Y3CuO (Cmcm)

The starting structure is a calculated one from the Alexandria database (agm002231283).

We optimised the atoms and lattice with plane-wave r2SCAN in our DFT code, keeping the symmetry. We then ran the hybrid HSE06 (our DFT code) on the result. For comparison we relaxed it with PBEsol (our DFT code) and the machine-learned potential MACE-MPA-0.

Computing times, on virtual CPUs of a shared AMD EPYC server
Method | k-points | One run
r2SCAN (our DFT code) | 10×10×4 | 2.2 min on 1 CPU
r2SCAN (VASP) | 10×10×4 | not given
PBEsol (our DFT code) | 10×10×4 | 95 s on 1 CPU
r2SCAN+D3(BJ)-ATM (our DFT code) | 10×10×4 | 97 s on 1 CPU
HSE06 (our DFT code) | 10×10×4 | 81 s on 12 CPUs
MACE-MPA-0 | n/a | under 1 s on 1 CPU
One run is the wall time to compute the 10-atom cell from scratch, at fixed geometry with those k-points, plus any analysis of its bands, orbitals and charges, which differs between methods.

HSE06 tends to make a metal's bands too wide and its moments too large, so a GGA is often nearer to measurement. The density of states is a broadened average over interpolated bands, and can be 20% or more from the value at the Fermi level itself.

Orthorhombic, Cmcm (No. 63), with a = 3.599 Å, b = 12.060 Å, c = 9.393 Å
O 4a (0, 0, 0)
Cu 4c (0, 0.2487, 1/4)
Y 4c (0, 0.0662, 3/4), 8f (0, 0.6285, 0.064)

At 0 K, PBEsol finds no imaginary vibration at the zone centre, though MACE-MPA-0 finds it unstable against strain.

Property | Method and value
Formation energy (eV/atom) | r2SCAN gives −1.370, PBEsol gives −1.313, MACE-MPA-0 gives −1.294
Volume per atom (Å³) | r2SCAN gives 20.38, PBEsol gives 19.63, MACE-MPA-0 gives 20.51
Bulk modulus (GPa) | PBEsol gives 85
Density of states within 0.4 eV of E_F (states/eV per atom) | r2SCAN gives 0.74, HSE06 gives 0.63, PBEsol gives 0.77
Shear modulus (GPa) | PBEsol gives 42
Debye temperature from elasticity (K) | PBEsol gives 331

It has no band gap in r2SCAN. It has none in HSE06 either.